Relaxed structures: HfMo2TiO8

A uniaxial stress strained HfMo2TiO8 along [001]. Positive strain is tensile. Indices refer to the conventional cell of the ordered crystal (P2/m). The atoms and the rest of the lattice relaxed, so that the only stress is the imposed one.

HfMo2TiO8 (P2/m), spin-polarized, unstable to distortion according to a learned potential, relaxed in r2SCAN:
{"group": "P2/m", "cell": {"a": 4.679, "b": 3.144, "c": 9.355, "beta": 90.2}, "sites": [["Hf", "1d", 0.5, 0, 0], ["Mo", "2n", 0.0014, 0.5, 0.2603], ["O", "2m", 0.1872, 0, 0.1596], ["O", "2m", 0.1993, 0, 0.6474], ["O", "2n", 0.2992, 0.5, 0.8971], ["O", "2n", 0.3079, 0.5, 0.406], ["Ti", "1g", 0.5, 0, 0.5]]}

HfMo2TiO8 (P2/m), +0.5% uniaxial strain along [001], spin-polarized, relaxed in r2SCAN:
{"group": "P2/m", "cell": {"a": 4.664, "b": 3.142, "c": 9.402, "beta": 90.2}, "sites": [["Hf", "1d", 0.5, 0, 0], ["Mo", "2n", 0.0015, 0.5, 0.2602], ["O", "2m", 0.1885, 0, 0.1602], ["O", "2m", 0.2004, 0, 0.6479], ["O", "2n", 0.298, 0.5, 0.8976], ["O", "2n", 0.3068, 0.5, 0.4066], ["Ti", "1g", 0.5, 0, 0.5]]}

HfMo2TiO8 (P2/m), +0.5% uniaxial strain along [001], spin-polarized, relaxed in PBEsol:
{"group": "P2/m", "cell": {"a": 4.661, "b": 3.118, "c": 9.379, "beta": 90.23}, "sites": [["Hf", "1d", 0.5, 0, 0], ["Mo", "2n", 0.0024, 0.5, 0.2608], ["O", "2m", 0.1857, 0, 0.1594], ["O", "2m", 0.2, 0, 0.6491], ["O", "2n", 0.2981, 0.5, 0.8968], ["O", "2n", 0.3063, 0.5, 0.406], ["Ti", "1g", 0.5, 0, 0.5]]}

HfMo2TiO8 (P2/m), +1% uniaxial strain along [001], spin-polarized, relaxed in r2SCAN:
{"group": "P2/m", "cell": {"a": 4.649, "b": 3.14, "c": 9.448, "beta": 90.21}, "sites": [["Hf", "1d", 0.5, 0, 0], ["Mo", "2n", 0.0015, 0.5, 0.2602], ["O", "2m", 0.1898, 0, 0.1607], ["O", "2m", 0.2014, 0, 0.6484], ["O", "2n", 0.2969, 0.5, 0.8982], ["O", "2n", 0.3057, 0.5, 0.4071], ["Ti", "1g", 0.5, 0, 0.5]]}

HfMo2TiO8 (P2/m), +1% uniaxial strain along [001], spin-polarized, relaxed in PBEsol:
{"group": "P2/m", "cell": {"a": 4.647, "b": 3.115, "c": 9.426, "beta": 90.24}, "sites": [["Hf", "1d", 0.5, 0, 0], ["Mo", "2n", 0.0024, 0.5, 0.2607], ["O", "2m", 0.1872, 0, 0.16], ["O", "2m", 0.201, 0, 0.6496], ["O", "2n", 0.2968, 0.5, 0.8973], ["O", "2n", 0.3052, 0.5, 0.4065], ["Ti", "1g", 0.5, 0, 0.5]]}

HfMo2TiO8 (P2/m), +1.5% uniaxial strain along [001], spin-polarized, relaxed in r2SCAN:
{"group": "P2/m", "cell": {"a": 4.634, "b": 3.138, "c": 9.495, "beta": 90.21}, "sites": [["Hf", "1d", 0.5, 0, 0], ["Mo", "2n", 0.0015, 0.5, 0.2602], ["O", "2m", 0.191, 0, 0.1612], ["O", "2m", 0.2025, 0, 0.6489], ["O", "2n", 0.2958, 0.5, 0.8987], ["O", "2n", 0.3047, 0.5, 0.4075], ["Ti", "1g", 0.5, 0, 0.5]]}

HfMo2TiO8 (P2/m), +1.5% uniaxial strain along [001], spin-polarized, relaxed in PBEsol:
{"group": "P2/m", "cell": {"a": 4.633, "b": 3.112, "c": 9.472, "beta": 90.25}, "sites": [["Hf", "1d", 0.5, 0, 0], ["Mo", "2n", 0.0024, 0.5, 0.2607], ["O", "2m", 0.1886, 0, 0.1605], ["O", "2m", 0.2021, 0, 0.6501], ["O", "2n", 0.2956, 0.5, 0.8979], ["O", "2n", 0.3041, 0.5, 0.407], ["Ti", "1g", 0.5, 0, 0.5]]}

HfMo2TiO8 (P2/m), +1.5% uniaxial strain along [001], other dimensions held, spin-polarized, relaxed in r2SCAN:
{"group": "P2/m", "cell": {"a": 4.678, "b": 3.144, "c": 9.495, "beta": 90.2}, "sites": [["Hf", "1d", 0.5, 0, 0], ["Mo", "2n", 0.0017, 0.5, 0.2601], ["O", "2m", 0.1891, 0, 0.1606], ["O", "2m", 0.2007, 0, 0.6483], ["O", "2n", 0.2977, 0.5, 0.898], ["O", "2n", 0.306, 0.5, 0.4069], ["Ti", "1g", 0.5, 0, 0.5]]}

HfMo2TiO8 (P2/m), +1.5% uniaxial strain along [001], other dimensions held, spin-polarized, relaxed in PBEsol:
{"group": "P2/m", "cell": {"a": 4.676, "b": 3.121, "c": 9.472, "beta": 90.22}, "sites": [["Hf", "1d", 0.5, 0, 0], ["Mo", "2n", 0.0026, 0.5, 0.2607], ["O", "2m", 0.1868, 0, 0.16], ["O", "2m", 0.2001, 0, 0.6495], ["O", "2n", 0.2975, 0.5, 0.8973], ["O", "2n", 0.3055, 0.5, 0.4063], ["Ti", "1g", 0.5, 0, 0.5]]}
